Relaxed structures: CsSnS3

In CsSnS3, every Sn atom was replaced by Si or Ge. Each began in the structure of CsSnS3, and the atoms and the lattice relaxed within its symmetry.

CsSnS3 (P-1), relaxed in PBEsol (VASP):
{"group": "P-1", "cell": {"a": 6.748, "b": 7.43, "c": 7.623, "alpha": 100.39, "beta": 114.38, "gamma": 107.4}, "sites": [["Cs", "2i", 0.2281, 0.1874, 0.3527], ["S", "2i", 0.1734, 0.6011, 0.6152], ["S", "2i", 0.2233, 0.6989, 0.224], ["S", "2i", 0.3386, 0.2353, 0.9328], ["Sn", "2i", 0.2225, 0.5129, 0.9265]]}

CsSnS3 (P-1), relaxed in r2SCAN (VASP):
{"group": "P-1", "cell": {"a": 6.809, "b": 7.603, "c": 7.679, "alpha": 100.28, "beta": 114.19, "gamma": 107.71}, "sites": [["Cs", "2i", 0.2294, 0.1853, 0.3549], ["S", "2i", 0.1707, 0.599, 0.6162], ["S", "2i", 0.2183, 0.7003, 0.2152], ["S", "2i", 0.3392, 0.2425, 0.9318], ["Sn", "2i", 0.2222, 0.5123, 0.9262]]}

CsSiS3 (P-1), relaxed in PBEsol (VASP):
{"group": "P-1", "cell": {"a": 6.17, "b": 6.974, "c": 7.654, "alpha": 102.5, "beta": 105.39, "gamma": 112.56}, "sites": [["Cs", "2i", 0.2162, 0.3465, 0.1725], ["S", "2i", 0.1871, 0.6347, 0.586], ["S", "2i", 0.1972, 0.199, 0.6858], ["S", "2i", 0.3546, 0.936, 0.2756], ["Si", "2i", 0.2193, 0.9274, 0.5068]]}

CsGeS3 (P-1), relaxed in r2SCAN (VASP):
{"group": "P-1", "cell": {"a": 6.478, "b": 7.191, "c": 7.704, "alpha": 101.36, "beta": 105.85, "gamma": 113.52}, "sites": [["Cs", "2i", 0.2179, 0.3477, 0.1755], ["Ge", "2i", 0.2134, 0.9241, 0.501], ["S", "2i", 0.1781, 0.6276, 0.5886], ["S", "2i", 0.2071, 0.1998, 0.6904], ["S", "2i", 0.3459, 0.9317, 0.2651]]}

CsGeS3 (P-1), held on the lattice of CsSnS3, relaxed in PBEsol (VASP):
{"group": "P-1", "cell": {"a": 6.748, "b": 7.43, "c": 7.623, "alpha": 100.4, "beta": 114.38, "gamma": 107.39}, "sites": [["Cs", "2i", 0.2243, 0.1868, 0.3482], ["Ge", "2i", 0.208, 0.4968, 0.9232], ["S", "2i", 0.1757, 0.5861, 0.632], ["S", "2i", 0.214, 0.6912, 0.195], ["S", "2i", 0.3444, 0.2582, 0.9446]]}
